Relaxed structures: SrTiGeO5

Biaxial strain was applied to SrTiGeO5 in the (001) plane. Positive strain is tensile. The atoms and the rest of the lattice relaxed, so that the only stress is the imposed one.

SrTiGeO5 (P21/c), -2.4% biaxial strain in the (001) plane, relaxed in PBEsol:
{"group": "P2_1/c", "cell": {"a": 6.626, "b": 8.831, "c": 7.252, "beta": 111.81}, "sites": [["Ge", "4e", 0.2479, 0.0639, 0.2473], ["O", "4e", 0.0559, 0.1848, 0.0779], ["O", "4e", 0.145, 0.5446, 0.8956], ["O", "4e", 0.2532, 0.6927, 0.2496], ["O", "4e", 0.3498, 0.5424, 0.5967], ["O", "4e", 0.4409, 0.1821, 0.4215], ["Sr", "4e", 0.254, 0.0797, 0.7427], ["Ti", "4e", 0.2502, 0.7474, 0.4879]]}

SrTiGeO5 (P21/c), -1.2% biaxial strain in the (001) plane, relaxed in PBEsol:
{"group": "P2_1/c", "cell": {"a": 6.707, "b": 8.94, "c": 7.237, "beta": 112.7}, "sites": [["Ge", "4e", 0.2484, 0.0639, 0.2478], ["O", "4e", 0.0552, 0.1853, 0.0801], ["O", "4e", 0.1474, 0.5449, 0.8952], ["O", "4e", 0.2519, 0.6919, 0.2498], ["O", "4e", 0.3485, 0.5432, 0.5984], ["O", "4e", 0.4428, 0.183, 0.4193], ["Sr", "4e", 0.253, 0.0791, 0.7444], ["Ti", "4e", 0.2498, 0.7477, 0.4886]]}

SrTiGeO5 (P21/c), +1.2% biaxial strain in the (001) plane, relaxed in PBEsol:
{"group": "P2_1/c", "cell": {"a": 6.871, "b": 9.157, "c": 7.213, "beta": 114.5}, "sites": [["Ge", "4e", 0.2491, 0.0639, 0.2483], ["O", "4e", 0.0531, 0.1864, 0.0855], ["O", "4e", 0.1517, 0.5453, 0.8942], ["O", "4e", 0.25, 0.6907, 0.2501], ["O", "4e", 0.3457, 0.544, 0.6008], ["O", "4e", 0.4462, 0.1845, 0.414], ["Sr", "4e", 0.2518, 0.0776, 0.7465], ["Ti", "4e", 0.2494, 0.7479, 0.4889]]}

SrTiGeO5 (P21/c), +2.4% biaxial strain in the (001) plane, relaxed in PBEsol:
{"group": "P2_1/c", "cell": {"a": 6.952, "b": 9.265, "c": 7.208, "beta": 115.42}, "sites": [["Ge", "4e", 0.2492, 0.064, 0.2483], ["O", "4e", 0.0518, 0.1869, 0.0885], ["O", "4e", 0.1539, 0.5454, 0.8936], ["O", "4e", 0.2493, 0.6902, 0.2502], ["O", "4e", 0.344, 0.544, 0.6017], ["O", "4e", 0.4478, 0.1853, 0.4107], ["Sr", "4e", 0.2514, 0.0769, 0.7469], ["Ti", "4e", 0.2493, 0.7478, 0.4887]]}

SrTiGeO5 (P21/c), +2.4% biaxial strain in the (001) plane, other dimensions held, relaxed in PBEsol:
{"group": "P2_1/c", "cell": {"a": 6.952, "b": 9.265, "c": 7.25, "beta": 114.1}, "sites": [["Ge", "4e", 0.2493, 0.0652, 0.2486], ["O", "4e", 0.0529, 0.1874, 0.0912], ["O", "4e", 0.1552, 0.5453, 0.8953], ["O", "4e", 0.2507, 0.6919, 0.2512], ["O", "4e", 0.3418, 0.5437, 0.5996], ["O", "4e", 0.4465, 0.1854, 0.4089], ["Sr", "4e", 0.2524, 0.0764, 0.7469], ["Ti", "4e", 0.2486, 0.7477, 0.4873]]}
